Relaxed structures: In5Al3P4Sb4

Biaxial strain was applied to In5Al3P4Sb4 in the (0001) plane. Positive strain is tensile. Indices refer to the conventional cell of the ordered crystal (R3m). The atoms and the rest of the lattice relaxed, so that the only stress is the imposed one.

In5Al3P4Sb4 (R3m), relaxed in HSEsol:
{"group": "R3m", "cell": {"a": 4.256, "c": 83.623}, "sites": [["Al", "3a", 0, 0, 0.0908], ["Al", "3a", 0, 0, 0.3422], ["Al", "3a", 0, 0, 0.6], ["In", "3a", 0, 0, 0.2225], ["In", "3a", 0, 0, 0.4692], ["In", "3a", 0, 0, 0.7131], ["In", "3a", 0, 0, 0.8422], ["In", "3a", 0, 0, 0.9709], ["P", "3a", 0, 0, 0.0014], ["P", "3a", 0, 0, 0.3703], ["P", "3a", 0, 0, 0.4994], ["P", "3a", 0, 0, 0.6281], ["Sb", "3a", 0, 0, 0.1223], ["Sb", "3a", 0, 0, 0.2557], ["Sb", "3a", 0, 0, 0.7465], ["Sb", "3a", 0, 0, 0.8755]]}

In5Al3P4Sb4 (R3m), -0.8% biaxial strain in the (0001) plane, relaxed in r2SCAN:
{"group": "R3m", "cell": {"a": 4.264, "c": 84.8}, "sites": [["Al", "3a", 0, 0, 0.0907], ["Al", "3a", 0, 0, 0.3423], ["Al", "3a", 0, 0, 0.6002], ["In", "3a", 0, 0, 0.2227], ["In", "3a", 0, 0, 0.4693], ["In", "3a", 0, 0, 0.713], ["In", "3a", 0, 0, 0.8422], ["In", "3a", 0, 0, 0.9711], ["P", "3a", 0, 0, 0.0014], ["P", "3a", 0, 0, 0.3701], ["P", "3a", 0, 0, 0.4992], ["P", "3a", 0, 0, 0.6281], ["Sb", "3a", 0, 0, 0.122], ["Sb", "3a", 0, 0, 0.2558], ["Sb", "3a", 0, 0, 0.7464], ["Sb", "3a", 0, 0, 0.8754]]}

In5Al3P4Sb4 (R3m), -0.8% biaxial strain in the (0001) plane, relaxed in PBEsol:
{"group": "R3m", "cell": {"a": 4.246, "c": 84.428}, "sites": [["Al", "3a", 0, 0, 0.0906], ["Al", "3a", 0, 0, 0.3421], ["Al", "3a", 0, 0, 0.6004], ["In", "3a", 0, 0, 0.2229], ["In", "3a", 0, 0, 0.4693], ["In", "3a", 0, 0, 0.7128], ["In", "3a", 0, 0, 0.8421], ["In", "3a", 0, 0, 0.9712], ["P", "3a", 0, 0, 0.0015], ["P", "3a", 0, 0, 0.3701], ["P", "3a", 0, 0, 0.4993], ["P", "3a", 0, 0, 0.6283], ["Sb", "3a", 0, 0, 0.122], ["Sb", "3a", 0, 0, 0.2559], ["Sb", "3a", 0, 0, 0.7462], ["Sb", "3a", 0, 0, 0.8754]]}

In5Al3P4Sb4 (R3m), -0.8% biaxial strain in the (0001) plane, relaxed in HSE06:
{"group": "R3m", "cell": {"a": 4.257, "c": 84.701}, "sites": [["Al", "3a", 0, 0, 0.0908], ["Al", "3a", 0, 0, 0.3423], ["Al", "3a", 0, 0, 0.6001], ["In", "3a", 0, 0, 0.2226], ["In", "3a", 0, 0, 0.4693], ["In", "3a", 0, 0, 0.7131], ["In", "3a", 0, 0, 0.8423], ["In", "3a", 0, 0, 0.971], ["P", "3a", 0, 0, 0.0014], ["P", "3a", 0, 0, 0.3701], ["P", "3a", 0, 0, 0.4993], ["P", "3a", 0, 0, 0.628], ["Sb", "3a", 0, 0, 0.1221], ["Sb", "3a", 0, 0, 0.2557], ["Sb", "3a", 0, 0, 0.7465], ["Sb", "3a", 0, 0, 0.8755]]}

In5Al3P4Sb4 (R3m), -0.8% biaxial strain in the (0001) plane, relaxed in HSEsol:
{"group": "R3m", "cell": {"a": 4.223, "c": 83.998}, "sites": [["Al", "3a", 0, 0, 0.0909], ["Al", "3a", 0, 0, 0.3422], ["Al", "3a", 0, 0, 0.6001], ["In", "3a", 0, 0, 0.2226], ["In", "3a", 0, 0, 0.4693], ["In", "3a", 0, 0, 0.7131], ["In", "3a", 0, 0, 0.8422], ["In", "3a", 0, 0, 0.971], ["P", "3a", 0, 0, 0.0014], ["P", "3a", 0, 0, 0.3702], ["P", "3a", 0, 0, 0.4993], ["P", "3a", 0, 0, 0.6281], ["Sb", "3a", 0, 0, 0.1221], ["Sb", "3a", 0, 0, 0.2556], ["Sb", "3a", 0, 0, 0.7464], ["Sb", "3a", 0, 0, 0.8754]]}

In5Al3P4Sb4 (R3m), +0.8% biaxial strain in the (0001) plane, relaxed in r2SCAN:
{"group": "R3m", "cell": {"a": 4.333, "c": 84.062}, "sites": [["Al", "3a", 0, 0, 0.0906], ["Al", "3a", 0, 0, 0.3422], ["Al", "3a", 0, 0, 0.6], ["In", "3a", 0, 0, 0.2225], ["In", "3a", 0, 0, 0.4691], ["In", "3a", 0, 0, 0.7129], ["In", "3a", 0, 0, 0.842], ["In", "3a", 0, 0, 0.9709], ["P", "3a", 0, 0, 0.0015], ["P", "3a", 0, 0, 0.3703], ["P", "3a", 0, 0, 0.4994], ["P", "3a", 0, 0, 0.6281], ["Sb", "3a", 0, 0, 0.1222], ["Sb", "3a", 0, 0, 0.256], ["Sb", "3a", 0, 0, 0.7467], ["Sb", "3a", 0, 0, 0.8756]]}

In5Al3P4Sb4 (R3m), +0.8% biaxial strain in the (0001) plane, relaxed in PBEsol:
{"group": "R3m", "cell": {"a": 4.315, "c": 83.628}, "sites": [["Al", "3a", 0, 0, 0.3998], ["Al", "3a", 0, 0, 0.658], ["Al", "3a", 0, 0, 0.9095], ["In", "3a", 0, 0, 0.029], ["In", "3a", 0, 0, 0.1581], ["In", "3a", 0, 0, 0.2873], ["In", "3a", 0, 0, 0.5309], ["In", "3a", 0, 0, 0.7774], ["P", "3a", 0, 0, 0.3716], ["P", "3a", 0, 0, 0.5005], ["P", "3a", 0, 0, 0.6297], ["P", "3a", 0, 0, 0.9983], ["Sb", "3a", 0, 0, 0.1245], ["Sb", "3a", 0, 0, 0.2535], ["Sb", "3a", 0, 0, 0.744], ["Sb", "3a", 0, 0, 0.8778]]}

In5Al3P4Sb4 (R3m), +0.8% biaxial strain in the (0001) plane, relaxed in HSE06:
{"group": "R3m", "cell": {"a": 4.326, "c": 83.982}, "sites": [["Al", "3a", 0, 0, 0.4001], ["Al", "3a", 0, 0, 0.6578], ["Al", "3a", 0, 0, 0.9093], ["In", "3a", 0, 0, 0.0292], ["In", "3a", 0, 0, 0.1579], ["In", "3a", 0, 0, 0.287], ["In", "3a", 0, 0, 0.5309], ["In", "3a", 0, 0, 0.7776], ["P", "3a", 0, 0, 0.3719], ["P", "3a", 0, 0, 0.5006], ["P", "3a", 0, 0, 0.6297], ["P", "3a", 0, 0, 0.9985], ["Sb", "3a", 0, 0, 0.1244], ["Sb", "3a", 0, 0, 0.2533], ["Sb", "3a", 0, 0, 0.7442], ["Sb", "3a", 0, 0, 0.8777]]}

In5Al3P4Sb4 (R3m), +0.8% biaxial strain in the (0001) plane, relaxed in HSEsol:
{"group": "R3m", "cell": {"a": 4.291, "c": 83.237}, "sites": [["Al", "3a", 0, 0, 0.0907], ["Al", "3a", 0, 0, 0.3422], ["Al", "3a", 0, 0, 0.5999], ["In", "3a", 0, 0, 0.2223], ["In", "3a", 0, 0, 0.4691], ["In", "3a", 0, 0, 0.713], ["In", "3a", 0, 0, 0.8421], ["In", "3a", 0, 0, 0.9708], ["P", "3a", 0, 0, 0.0015], ["P", "3a", 0, 0, 0.3704], ["P", "3a", 0, 0, 0.4995], ["P", "3a", 0, 0, 0.6282], ["Sb", "3a", 0, 0, 0.1224], ["Sb", "3a", 0, 0, 0.2557], ["Sb", "3a", 0, 0, 0.7466], ["Sb", "3a", 0, 0, 0.8756]]}

In5Al3P4Sb4 (R3m), +1.6% biaxial strain in the (0001) plane, relaxed in r2SCAN:
{"group": "R3m", "cell": {"a": 4.368, "c": 83.707}, "sites": [["Al", "3a", 0, 0, 0.4001], ["Al", "3a", 0, 0, 0.6578], ["Al", "3a", 0, 0, 0.9094], ["In", "3a", 0, 0, 0.0292], ["In", "3a", 0, 0, 0.1581], ["In", "3a", 0, 0, 0.2871], ["In", "3a", 0, 0, 0.531], ["In", "3a", 0, 0, 0.7776], ["P", "3a", 0, 0, 0.3718], ["P", "3a", 0, 0, 0.5006], ["P", "3a", 0, 0, 0.6296], ["P", "3a", 0, 0, 0.9984], ["Sb", "3a", 0, 0, 0.1243], ["Sb", "3a", 0, 0, 0.2532], ["Sb", "3a", 0, 0, 0.744], ["Sb", "3a", 0, 0, 0.8777]]}

In5Al3P4Sb4 (R3m), +1.6% biaxial strain in the (0001) plane, relaxed in PBEsol:
{"group": "R3m", "cell": {"a": 4.349, "c": 83.242}, "sites": [["Al", "3a", 0, 0, 0.0904], ["Al", "3a", 0, 0, 0.342], ["Al", "3a", 0, 0, 0.6001], ["In", "3a", 0, 0, 0.2225], ["In", "3a", 0, 0, 0.469], ["In", "3a", 0, 0, 0.7126], ["In", "3a", 0, 0, 0.8418], ["In", "3a", 0, 0, 0.9709], ["P", "3a", 0, 0, 0.0017], ["P", "3a", 0, 0, 0.3703], ["P", "3a", 0, 0, 0.4995], ["P", "3a", 0, 0, 0.6284], ["Sb", "3a", 0, 0, 0.1223], ["Sb", "3a", 0, 0, 0.2561], ["Sb", "3a", 0, 0, 0.7466], ["Sb", "3a", 0, 0, 0.8756]]}

In5Al3P4Sb4 (R3m), +1.6% biaxial strain in the (0001) plane, relaxed in HSE06:
{"group": "R3m", "cell": {"a": 4.36, "c": 83.635}, "sites": [["Al", "3a", 0, 0, 0.0907], ["Al", "3a", 0, 0, 0.3422], ["Al", "3a", 0, 0, 0.5998], ["In", "3a", 0, 0, 0.2222], ["In", "3a", 0, 0, 0.469], ["In", "3a", 0, 0, 0.713], ["In", "3a", 0, 0, 0.842], ["In", "3a", 0, 0, 0.9707], ["P", "3a", 0, 0, 0.0015], ["P", "3a", 0, 0, 0.3704], ["P", "3a", 0, 0, 0.4994], ["P", "3a", 0, 0, 0.6281], ["Sb", "3a", 0, 0, 0.1224], ["Sb", "3a", 0, 0, 0.2559], ["Sb", "3a", 0, 0, 0.7468], ["Sb", "3a", 0, 0, 0.8757]]}

In5Al3P4Sb4 (R3m), +1.6% biaxial strain in the (0001) plane, relaxed in HSEsol:
{"group": "R3m", "cell": {"a": 4.325, "c": 82.87}, "sites": [["Al", "3a", 0, 0, 0.0907], ["Al", "3a", 0, 0, 0.3421], ["Al", "3a", 0, 0, 0.5998], ["In", "3a", 0, 0, 0.2222], ["In", "3a", 0, 0, 0.469], ["In", "3a", 0, 0, 0.713], ["In", "3a", 0, 0, 0.842], ["In", "3a", 0, 0, 0.9707], ["P", "3a", 0, 0, 0.0015], ["P", "3a", 0, 0, 0.3705], ["P", "3a", 0, 0, 0.4995], ["P", "3a", 0, 0, 0.6282], ["Sb", "3a", 0, 0, 0.1225], ["Sb", "3a", 0, 0, 0.2558], ["Sb", "3a", 0, 0, 0.7468], ["Sb", "3a", 0, 0, 0.8757]]}

In5Al3P4Sb4 (R3m), +1.6% biaxial strain in the (0001) plane, other dimensions held, relaxed in r2SCAN:
{"group": "R3m", "cell": {"a": 4.368, "c": 84.436}, "sites": [["Al", "3a", 0, 0, 0.4], ["Al", "3a", 0, 0, 0.6577], ["Al", "3a", 0, 0, 0.9093], ["In", "3a", 0, 0, 0.0292], ["In", "3a", 0, 0, 0.158], ["In", "3a", 0, 0, 0.2871], ["In", "3a", 0, 0, 0.531], ["In", "3a", 0, 0, 0.7776], ["P", "3a", 0, 0, 0.3719], ["P", "3a", 0, 0, 0.5006], ["P", "3a", 0, 0, 0.6297], ["P", "3a", 0, 0, 0.9985], ["Sb", "3a", 0, 0, 0.1244], ["Sb", "3a", 0, 0, 0.2533], ["Sb", "3a", 0, 0, 0.744], ["Sb", "3a", 0, 0, 0.8777]]}

In5Al3P4Sb4 (R3m), +1.6% biaxial strain in the (0001) plane, other dimensions held, relaxed in PBEsol:
{"group": "R3m", "cell": {"a": 4.349, "c": 84.023}, "sites": [["Al", "3a", 0, 0, 0.0905], ["Al", "3a", 0, 0, 0.3421], ["Al", "3a", 0, 0, 0.6002], ["In", "3a", 0, 0, 0.2226], ["In", "3a", 0, 0, 0.4691], ["In", "3a", 0, 0, 0.7127], ["In", "3a", 0, 0, 0.8419], ["In", "3a", 0, 0, 0.9709], ["P", "3a", 0, 0, 0.0016], ["P", "3a", 0, 0, 0.3703], ["P", "3a", 0, 0, 0.4994], ["P", "3a", 0, 0, 0.6283], ["Sb", "3a", 0, 0, 0.1223], ["Sb", "3a", 0, 0, 0.256], ["Sb", "3a", 0, 0, 0.7466], ["Sb", "3a", 0, 0, 0.8756]]}

In5Al3P4Sb4 (R3m), +1.6% biaxial strain in the (0001) plane, other dimensions held, relaxed in HSE06:
{"group": "R3m", "cell": {"a": 4.36, "c": 84.338}, "sites": [["Al", "3a", 0, 0, 0.0908], ["Al", "3a", 0, 0, 0.3423], ["Al", "3a", 0, 0, 0.5999], ["In", "3a", 0, 0, 0.2223], ["In", "3a", 0, 0, 0.469], ["In", "3a", 0, 0, 0.713], ["In", "3a", 0, 0, 0.8421], ["In", "3a", 0, 0, 0.9708], ["P", "3a", 0, 0, 0.0014], ["P", "3a", 0, 0, 0.3703], ["P", "3a", 0, 0, 0.4994], ["P", "3a", 0, 0, 0.628], ["Sb", "3a", 0, 0, 0.1224], ["Sb", "3a", 0, 0, 0.2558], ["Sb", "3a", 0, 0, 0.7468], ["Sb", "3a", 0, 0, 0.8757]]}

In5Al3P4Sb4 (R3m), +1.6% biaxial strain in the (0001) plane, other dimensions held, relaxed in HSEsol:
{"group": "R3m", "cell": {"a": 4.325, "c": 83.614}, "sites": [["Al", "3a", 0, 0, 0.0908], ["Al", "3a", 0, 0, 0.3422], ["Al", "3a", 0, 0, 0.5998], ["In", "3a", 0, 0, 0.2222], ["In", "3a", 0, 0, 0.4691], ["In", "3a", 0, 0, 0.713], ["In", "3a", 0, 0, 0.8421], ["In", "3a", 0, 0, 0.9708], ["P", "3a", 0, 0, 0.0014], ["P", "3a", 0, 0, 0.3704], ["P", "3a", 0, 0, 0.4994], ["P", "3a", 0, 0, 0.6281], ["Sb", "3a", 0, 0, 0.1225], ["Sb", "3a", 0, 0, 0.2557], ["Sb", "3a", 0, 0, 0.7467], ["Sb", "3a", 0, 0, 0.8757]]}
